Relaxed structures: YZn2Ga2

In YZn2Ga2, every Zn atom was replaced by Li, Cd or Hg. Each began in the structure of YZn2Ga2, and the atoms and the lattice relaxed within its symmetry.

YZn2Ga2 (I4/mmm), relaxed in r2SCAN (VASP):
{"group": "I4/mmm", "cell": {"a": 4.077, "c": 10.797}, "sites": [["Ga", "4d", 0, 0.5, 0.25], ["Y", "2a", 0, 0, 0], ["Zn", "4e", 0, 0, 0.3903]]}

YZn2Ga2 (I4/mmm), relaxed in PBEsol (GPAW):
{"group": "I4/mmm", "cell": {"a": 4.049, "c": 10.763}, "sites": [["Ga", "4d", 0, 0.5, 0.25], ["Y", "2a", 0, 0, 0], ["Zn", "4e", 0, 0, 0.3912]]}

YLi2Ga2 (I4/mmm), relaxed in PBEsol (GPAW):
{"group": "I4/mmm", "cell": {"a": 4.396, "c": 9.342}, "sites": [["Ga", "4d", 0, 0.5, 0.25], ["Li", "4e", 0, 0, 0.3744], ["Y", "2a", 0, 0, 0]]}

YCd2Ga2 (I4/mmm), unstable to distortion according to a learned potential, relaxed in PBEsol (GPAW):
{"group": "I4/mmm", "cell": {"a": 4.223, "c": 11.771}, "sites": [["Cd", "4e", 0, 0, 0.3886], ["Ga", "4d", 0, 0.5, 0.25], ["Y", "2a", 0, 0, 0]]}

YHg2Ga2 (I4/mmm), unstable to distortion according to a learned potential, relaxed in PBEsol (GPAW):
{"group": "I4/mmm", "cell": {"a": 4.226, "c": 11.972}, "sites": [["Ga", "4d", 0, 0.5, 0.25], ["Hg", "4e", 0, 0, 0.3875], ["Y", "2a", 0, 0, 0]]}

YHg2Ga2 (I4/mmm), held on the lattice of YZn2Ga2, relaxed in r2SCAN (VASP):
{"group": "I4/mmm", "cell": {"a": 4.077, "c": 10.796}, "sites": [["Ga", "4d", 0, 0.5, 0.25], ["Hg", "4e", 0, 0, 0.3834], ["Y", "2a", 0, 0, 0]]}

YHg2Ga2 (I4/mmm), held on the lattice of YZn2Ga2, relaxed in PBEsol (GPAW):
{"group": "I4/mmm", "cell": {"a": 4.049, "c": 10.764}, "sites": [["Ga", "4d", 0, 0.5, 0.25], ["Hg", "4e", 0, 0, 0.3841], ["Y", "2a", 0, 0, 0]]}
